Relaxed structures: Zn2SiO4

Films of Zn2SiO4 with (110) faces were cut to different thicknesses. Each has the bulk's composition, and bare surfaces. Indices refer to the conventional cell of the ordered crystal (I-42d). The in-plane lattice was held at the bulk's, and all atoms relaxed.

The (110) surface of Zn2SiO4 (I-42d), 5.0 Å film, relaxed in PBEsol (VASP):
14
Lattice="5.9239 0.0002 0 -2.4265 5.4041 0 0 0 17.5694" pbc="T T F"
O -0.602 1.425 6.585
O 3.849 3.593 6.586
Zn 3.373 5.212 7.165
Si 4.586 2.509 7.492
O 3.431 1.81 8.547
O -0.184 3.207 8.548
Zn 1.624 2.509 8.629
Zn 0.411 5.212 8.941
O 1.029 0.505 9.022
O 2.218 4.512 9.022
Si 3.372 5.211 10.078
Zn 4.586 2.51 10.404
O 5.062 0.891 10.984
O -1.815 4.127 10.984

The (110) surface of Zn2SiO4 (I-42d), 7.5 Å film, relaxed in PBEsol (VASP):
21
Lattice="5.9239 0.0002 0 -2.4265 5.4041 0 0 0 20.0561" pbc="T T F"
O 5.013 1.376 6.499
O 4.103 3.805 6.54
Zn 3.063 5.153 7.066
Si 4.655 2.612 7.444
O 0.111 3.019 8.336
Zn 1.683 2.014 8.363
O 3.514 2.252 8.643
O 2.248 5.034 8.974
O 1.303 0.244 9.11
Zn 0.448 4.588 9.49
Si 3.453 5.336 10.028
Zn 4.002 2.288 10.566
O -0.311 1.289 10.946
O 3.671 4.113 11.082
O 0.615 4.128 11.413
O 2.709 1.338 11.72
Zn 1.148 2.36 11.693
Si 0.476 5.316 12.613
Zn 3.446 4.905 12.99
O 1.791 5.301 13.516
O -0.799 5.137 13.557

The (110) surface of Zn2SiO4 (I-42d), 9.9 Å film, relaxed in PBEsol (VASP):
28
Lattice="5.9239 0.0002 0 -2.4265 5.4041 0 0 0 22.5427" pbc="T T F"
O 5.08 1.373 6.522
O 4.086 3.786 6.514
Zn 3.079 5.137 7.105
Si 4.651 2.612 7.433
Zn 1.64 2.019 8.364
O 0.08 3.044 8.353
O 3.484 2.233 8.604
O 2.272 5 9.005
O 1.3 0.254 9.128
Zn 0.453 4.594 9.497
Si 3.455 5.379 10.063
Zn 3.907 2.311 10.509
O -0.387 1.333 10.934
O 3.766 4.16 11.123
O 0.804 4.16 11.419
O 2.575 1.333 11.609
Zn 0.945 2.311 12.034
Si 0.493 5.379 12.48
Zn 3.415 4.594 13.046
O 4.262 0.254 13.414
O -0.69 5 13.538
O 0.522 2.233 13.939
Zn 4.602 2.019 14.179
O 3.042 3.045 14.19
Si 1.689 2.612 15.11
Zn 0.117 5.137 15.438
O 2.118 1.373 16.02
O 1.124 3.786 16.028

The (110) surface of Zn2SiO4 (I-42d), 12.4 Å film, relaxed in PBEsol (VASP):
35
Lattice="5.9239 0.0002 0 -2.4265 5.4041 0 0 0 25.0294" pbc="T T F"
O 4.071 3.698 6.495
O 5.259 1.365 6.573
Zn 3.133 5.087 7.122
Si 4.691 2.578 7.448
Zn 1.638 2.025 8.332
O 0.081 3.065 8.394
O 3.5 2.164 8.583
O 2.297 4.955 9.006
O 1.313 0.256 9.114
Zn 0.468 4.613 9.528
Si 3.478 5.365 10.055
Zn 3.908 2.281 10.494
O -0.379 1.312 10.924
O 3.805 4.137 11.102
O 0.789 4.18 11.45
O 2.583 1.347 11.625
Zn 0.92 2.309 12.021
Si 2.967 0.008 12.515
Zn 3.478 4.487 13.008
O 4.346 0.206 13.404
O -0.686 5.134 13.58
O 0.466 2.463 13.928
O 3.101 2.894 14.106
Zn 4.655 1.797 14.536
Si 1.721 2.668 14.975
Zn -0.159 5.019 15.502
O 1.445 4.005 15.915
O 1.83 1.423 16.024
O 4.715 1.377 16.446
O -1.412 4.032 16.635
Zn 2.925 5.026 16.697
Si 4.606 2.633 17.582
Zn 1.609 2.24 17.908
O -0.043 2.527 18.535
O 3.266 2.655 18.457
